Relaxed structures: Ta2O5

The amount of Rh in Ta2O5 was varied, by putting it in place of one Ta atom in cells of 28 and 14 atoms. In each cell the atoms and the lattice relaxed.

Rh substituting for Ta in Ta2O5 (Pmmn), 12.5% Rh, spin-polarized, relaxed in r2SCAN:
28
Lattice="-3.8536 -0.0082 -3.87 3.8536 -0.0082 -3.87 0 -12.8708 -0.0275" pbc="T T T"
O 0.006 -4.077 -7.741
O 0.034 -10.898 -5.878
O -1.927 -4.582 -5.792
O 1.927 -4.487 -5.779
O 0.023 -1.907 -5.849
O -1.927 -8.337 -5.697
Ta 0.017 -10.978 -4.014
Ta -0.02 -1.91 -3.988
O -0.024 -12.857 -3.929
O -1.927 -10.458 -3.936
O 1.927 -10.492 -3.872
O 0.049 -8.781 -3.894
O 3.805 -8.781 -3.894
O 1.927 -6.456 -3.923
O -0.006 -4.069 -3.871
O -1.927 -2.378 -3.919
O 1.927 -2.386 -3.863
Rh -1.927 -8.453 -3.766
O -1.927 -6.497 -3.774
Ta -1.927 -4.675 -3.787
Ta 1.927 -4.533 -3.8
Ta 1.927 -8.293 -3.642
O -0.034 -10.89 -2.008
O -1.927 -8.49 -1.986
O -0.023 -1.899 -1.979
O 0.024 -12.849 -0.059
Ta -0.017 -10.97 -0.144
Ta 0.02 -1.902 -0.118

Rh substituting for Ta in Ta2O5 (Pmmn), 12.5% Rh, spin-polarized, relaxed in PBEsol:
28
Lattice="-3.8577 -0.0068 -3.8519 3.8577 -0.0068 -3.8519 0 -12.8621 -0.0229" pbc="T T T"
O 0.02 -10.875 -5.828
O 1.929 -4.49 -5.778
O 0.022 -1.899 -5.796
O -1.929 -8.364 -5.697
O -3.822 -12.848 -3.894
O -0.036 -12.848 -3.894
Ta 0.015 -10.968 -3.933
O 1.929 -10.49 -3.861
O -1.929 -10.45 -3.899
O 0.037 -8.767 -3.867
O 3.821 -8.767 -3.867
O 1.929 -6.447 -3.901
Ta 1.929 -4.521 -3.857
O -3.851 -4.067 -3.86
O -0.007 -4.067 -3.86
O -1.929 -2.383 -3.89
Ta -0.023 -1.914 -3.883
Rh -1.929 -8.451 -3.788
O -1.929 -6.5 -3.8
Ta -1.929 -4.678 -3.85
O 1.929 -2.38 -3.842
Ta 1.929 -8.293 -3.702
O -0.02 -10.869 -1.976
O -1.929 -8.458 -1.978
O 1.929 -4.556 -1.938
O -0.022 -1.892 -1.944
Ta -0.015 -10.962 -0.081
Ta 0.023 -1.907 -0.031

Rh substituting for Ta in Ta2O5 (Pmmn), 12.5% Rh, spin-polarized, relaxed in HSE06:
28
Lattice="-3.8466 -0.0075 -3.8765 3.8466 -0.0075 -3.8765 0 -12.8341 -0.0255" pbc="T T T"
O 0.006 -4.062 -7.751
O 0.021 -10.875 -5.889
O 0.013 -1.892 -5.863
O -1.923 -4.573 -5.798
O 1.923 -4.497 -5.781
O -1.923 -8.313 -5.688
Ta 0.015 -10.943 -4.042
Ta -0.019 -1.903 -4.022
O -0.016 -12.817 -3.937
O -1.923 -10.419 -3.931
O 1.923 -10.445 -3.895
O 0.047 -8.753 -3.893
O 3.8 -8.753 -3.893
O 1.923 -6.447 -3.919
O -0.006 -4.054 -3.875
O -1.923 -2.373 -3.919
O 1.923 -2.387 -3.883
Rh -1.923 -8.426 -3.76
O -1.923 -6.478 -3.784
Ta -1.923 -4.661 -3.764
Ta 1.923 -4.526 -3.778
Ta 1.923 -8.276 -3.602
O -0.021 -10.868 -2.013
O -1.923 -8.452 -2.012
O -0.013 -1.885 -1.987
Ta -0.015 -10.935 -0.165
O 0.016 -12.809 -0.06
Ta 0.019 -1.896 -0.146

Rh substituting for Ta in Ta2O5 (Pmmn), 25% Rh, spin-polarized, relaxed in r2SCAN:
14
Lattice="-3.8599 0 0 0 0 -3.8246 0 -12.8195 0" pbc="T T T"
O 0 -10.768 -1.912
O -1.93 -8.391 -1.912
O -1.93 -4.49 -1.912
O 0 -1.849 -1.912
O 0 -12.79 0
Ta 0 -10.923 0
O -1.93 -10.415 0
O 0 -8.737 0
Rh -1.93 -8.356 0
O -1.93 -6.453 0
Ta -1.93 -4.619 0
O 0 -4.054 0
O -1.93 -2.378 0
Ta 0 -1.923 0

Rh substituting for Ta in Ta2O5 (Pmmn), 25% Rh, spin-polarized, relaxed in PBEsol:
14
Lattice="-3.8607 0 0 0 0 -3.8245 0 -12.7855 0" pbc="T T T"
O 0 -10.736 -1.912
O -1.93 -8.368 -1.912
O -1.93 -4.481 -1.912
O 0 -1.837 -1.912
O 0 -12.756 0
Ta 0 -10.886 0
O -1.93 -10.382 0
O 0 -8.72 0
Rh -1.93 -8.336 0
O -1.93 -6.44 0
Ta -1.93 -4.605 0
O 0 -4.046 0
O -1.93 -2.376 0
Ta 0 -1.923 0
